Relaxed structures: Mg8In3

Films of Mg8In3 were cut with (001), (100) or (110) faces. Each has the bulk's composition, and bare surfaces. Indices refer to the conventional cell of the ordered crystal (C2/m). On the cubic axes of the simpler crystal in which Mg and In aren't told apart, (001) is of the type {210} and (100) is of the type {510}. The in-plane lattice was held at the bulk's, and all atoms relaxed.

The (001) surface of Mg8In3 (C2/m), 11.1 Å film, relaxed in r2SCAN (VASP):
11
Lattice="4.4667 0 0 -2.2334 4.9518 0 0 0 23.0814" pbc="T T F"
Mg 2.233 2.776 6.698
In 0 0.811 7.538
Mg 0 3.868 8.499
Mg 2.233 1.846 9.582
Mg 2.233 4.823 10.523
In 0 2.879 11.541
Mg 2.233 0.935 12.558
Mg 2.233 3.911 13.5
Mg 0 1.889 14.582
In 0 4.946 15.543
Mg 2.233 2.981 16.383

The (001) surface of Mg8In3 (C2/m), 11.1 Å film, relaxed in PBEsol (VASP):
11
Lattice="4.4638 0 0 -2.2319 4.9396 0 0 0 23.0814" pbc="T T F"
Mg 2.232 2.755 6.67
In 0 0.805 7.538
Mg 0 3.859 8.482
Mg 2.232 1.849 9.579
Mg 2.232 4.814 10.524
In 0 2.872 11.541
Mg 2.232 0.93 12.557
Mg 2.232 3.894 13.502
Mg 0 1.885 14.599
In 0 4.938 15.543
Mg 2.232 2.988 16.412

The (110) surface of Mg8In3 (C2/m), 8.1 Å film, relaxed in r2SCAN (VASP):
22
Lattice="11.4632 0.0024 0 -1.2367 5.2895 0 0 0 20.709" pbc="T T F"
Mg 8.06 4.604 6.738
Mg 3.719 5.217 7.124
Mg 0.445 0.962 7.357
Mg 7.566 1.735 7.616
In 3.183 2.358 7.895
In 10.25 3.307 8.266
In 5.916 4.162 8.778
Mg 1.381 4.813 8.98
Mg 9.759 0.519 9.554
Mg 5.366 1.277 9.9
Mg 0.97 2.004 10.19
Mg 8.018 2.901 10.519
Mg 3.623 3.628 10.809
Mg -0.77 4.386 11.155
Mg 7.607 0.091 11.729
In 3.072 0.742 11.931
In 10.202 1.601 12.443
In 5.806 2.546 12.813
Mg 1.423 3.17 13.093
Mg 8.544 3.943 13.352
Mg 4.033 4.977 13.585
Mg 0.929 0.301 13.971

The (110) surface of Mg8In3 (C2/m), 8.1 Å film, relaxed in PBEsol (VASP):
22
Lattice="11.4628 -0.001 0 -1.2382 5.2771 0 0 0 20.709" pbc="T T F"
Mg 8.035 4.665 6.728
Mg 3.748 5.23 7.093
Mg 0.454 1.003 7.318
Mg 7.538 1.784 7.607
In 3.213 2.367 7.911
In 10.225 3.313 8.246
In 5.908 4.179 8.82
Mg 1.378 4.785 8.925
Mg 9.753 0.53 9.561
Mg 5.371 1.274 9.899
Mg 0.972 1.992 10.176
Mg 8.015 2.898 10.533
Mg 3.616 3.616 10.81
Mg -0.766 4.36 11.148
Mg 7.609 0.105 11.784
In 3.079 0.711 11.888
In 10.225 1.576 12.463
In 5.774 2.523 12.798
Mg 1.449 3.106 13.102
Mg 8.533 3.887 13.391
Mg 4.001 4.937 13.616
Mg 0.952 0.225 13.981
